Relaxed structures: MoReS4

Hydrostatic pressure was applied to MoReS4. The atoms and the lattice relaxed at each pressure.

MoReS4 (P-3m1), at 0.5 GPa, relaxed in PBE+D3(BJ) (GPAW):
{"group": "P-3m1", "cell": {"a": 3.132, "c": 23.749}, "sites": [["Mo", "2d", "1/3", "2/3", 0.6262], ["Re", "2d", "1/3", "2/3", 0.1238], ["S", "2d", "1/3", "2/3", 0.3076], ["S", "2d", "1/3", "2/3", 0.44], ["S", "2d", "1/3", "2/3", 0.8109], ["S", "2d", "1/3", "2/3", 0.9434]]}

MoReS4 (P-3m1), at 1 GPa, relaxed in PBE+D3(BJ) (GPAW):
{"group": "P-3m1", "cell": {"a": 3.126, "c": 23.637}, "sites": [["Mo", "2d", "1/3", "2/3", 0.6261], ["Re", "2d", "1/3", "2/3", 0.124], ["S", "2d", "1/3", "2/3", 0.3073], ["S", "2d", "1/3", "2/3", 0.4404], ["S", "2d", "1/3", "2/3", 0.8103], ["S", "2d", "1/3", "2/3", 0.9436]]}

MoReS4 (P-3m1), at 2 GPa, relaxed in PBE+D3(BJ) (GPAW):
{"group": "P-3m1", "cell": {"a": 3.116, "c": 23.441}, "sites": [["Mo", "2d", "1/3", "2/3", 0.626], ["Re", "2d", "1/3", "2/3", 0.1243], ["S", "2d", "1/3", "2/3", 0.3068], ["S", "2d", "1/3", "2/3", 0.4412], ["S", "2d", "1/3", "2/3", 0.8093], ["S", "2d", "1/3", "2/3", 0.9441]]}
